Relaxed structures: Pb4C3Ge

A uniaxial stress strained Pb4C3Ge along [110]. Positive strain is tensile. The atoms and the rest of the lattice relaxed, so that the only stress is the imposed one.

Pb4C3Ge (P-43m), -1.5% uniaxial strain along [110], relaxed in PBE (GPAW):
{"group": "Cmm2", "cell": {"a": 7.842, "b": 7.972, "c": 5.669}, "sites": [["C", "2a", 0, 0, 0.4995], ["C", "4c", 0.25, 0.25, 0.0007], ["Ge", "2b", 0, 0.5, 0.5048], ["Pb", "4d", 0.2333, 0, 0.2305], ["Pb", "4e", 0, 0.2307, 0.7667]]}

Pb4C3Ge (P-43m), -0.75% uniaxial strain along [110], relaxed in PBE (GPAW):
{"group": "Cmm2", "cell": {"a": 7.902, "b": 7.966, "c": 5.649}, "sites": [["C", "2a", 0, 0, 0.4998], ["C", "4c", 0.25, 0.25, 0.0003], ["Ge", "2b", 0, 0.5, 0.5023], ["Pb", "4d", 0.2326, 0, 0.2313], ["Pb", "4e", 0, 0.2314, 0.7674]]}

Pb4C3Ge (P-43m), +0.75% uniaxial strain along [110], relaxed in PBE (GPAW):
{"group": "Cmm2", "cell": {"a": 7.958, "b": 8.022, "c": 5.61}, "sites": [["C", "2a", 0, 0, 0.4997], ["C", "4c", 0.25, 0.25, 0.0003], ["Ge", "2b", 0, 0.5, 0.5023], ["Pb", "4d", 0.2326, 0, 0.2314], ["Pb", "4e", 0, 0.2314, 0.7673]]}

Pb4C3Ge (P-43m), +1.5% uniaxial strain along [110], relaxed in PBE (GPAW):
{"group": "Cmm2", "cell": {"a": 7.955, "b": 8.081, "c": 5.589}, "sites": [["C", "2a", 0, 0, 0.4994], ["C", "4c", 0.25, 0.25, 0.0006], ["Ge", "2b", 0, 0.5, 0.5045], ["Pb", "4d", 0.2331, 0, 0.2307], ["Pb", "4e", 0, 0.2308, 0.7667]]}

Pb4C3Ge (P-43m), +1.5% uniaxial strain along [110], other dimensions held, relaxed in PBE (GPAW):
{"group": "Cmm2", "cell": {"a": 7.962, "b": 8.081, "c": 5.63}, "sites": [["C", "2a", 0, 0, 0.4995], ["C", "4c", 0.25, 0.25, 0.0005], ["Ge", "2b", 0, 0.5, 0.5042], ["Pb", "4d", 0.2331, 0, 0.2308], ["Pb", "4e", 0, 0.2309, 0.7668]]}
